Crystal record: MgCr5Se8 (F-43m)

This crystal was built from MgCr5S8 (F-43m) by replacing S by Te, then replacing Te by Se.

VASP relaxed the cell in r2SCAN, with PBE PAW potentials (Mg, Cr, Se), a 450 eV cutoff, Gaussian smearing of 0.1 eV. A copy was also relaxed with PBEsol (VASP) and the machine-learned potential SevenNet-0.

Computing times, on virtual CPUs of a shared Intel Xeon server
Method | k-points | One run
r2SCAN (VASP) | 5×5×5 | not given
r2SCAN (GPAW) | 5×5×5 | 11 min on 8 CPUs
PBEsol (VASP) | 5×5×5 | not given
OFR2 (VASP) | 5×5×5 | not given
TPSS (VASP) | 5×5×5 | not given
HSE06 (VASP) | 3×3×3 | not given
SevenNet-0 | n/a | under 1 s on 1 CPU
PBEsol+DMFT (w2dynamics) | 6×6×6 | not given
One run is the wall time to compute the 14-atom cell from scratch, at fixed geometry with those k-points, plus any analysis of its bands, orbitals and charges, which differs between methods. DMFT's k-points and times are for primitive cells, which can have fewer atoms, and one run covers its bands and all the iterations of its loop.

The density of states is a broadened average over interpolated bands, and can be 20% or more from the value at the Fermi level itself. Bulk MgCr5Se8 was computed with parallel spins. At its relaxed geometry under PBEsol, the lower of two antiparallel starts ends about 65 meV per magnetic atom higher, and no other order was tried. A review of the runs doubts the density of states, as the average over energy may be far from the value at the Fermi level itself, and can even change the other way.

data_MgCr5Se8
_symmetry_space_group_name_H-M 'F-43m'
_symmetry_Int_Tables_number 216
_cell_length_a 10.659
_cell_length_b 10.659
_cell_length_c 10.659
_cell_angle_alpha 90
_cell_angle_beta 90
_cell_angle_gamma 90
loop_
_atom_site_label
_atom_site_fract_x
_atom_site_fract_y
_atom_site_fract_z
Mg1 0 0 0
Se1 0.1151 0.1151 0.3849
Se2 0.1371 0.1371 0.8629
Cr1 0.25 0.25 0.25
Cr2 0.1252 0.1252 0.6252

At 0 K, SevenNet-0 finds no imaginary vibration at the zone centre.

Formation energy (eV/atom): r2SCAN gives −0.896, PBEsol gives −0.519, SevenNet-0 gives −0.638
Spin moment per atom (μB): r2SCAN gives 1.14, PBEsol gives 1.14
Volume per atom (Å³): r2SCAN gives 21.62, PBEsol gives 20.83, SevenNet-0 gives 21.93
Bulk modulus (GPa): SevenNet-0 gives 65
Density of states within 0.4 eV of E_F (states/eV per atom): r2SCAN gives 0.27, PBEsol gives 0.30

It has no band gap in r2SCAN, and the states at the Fermi level are mainly Cr d. Dynamical mean-field theory (PBEsol+DMFT in w2dynamics; U = 4.5 eV and J = 0.7 eV on Cr d; a static U of 3 eV on Se p) describes the paramagnet at 600 K. Such results depend on U and J, and some true Mott insulators stay metals. The paramagnet is a bad metal, in which d electrons of Cr scatter too strongly to form quasiparticles, so it has no mass enhancement. It has unscreened d moments of up to 4.2 μB.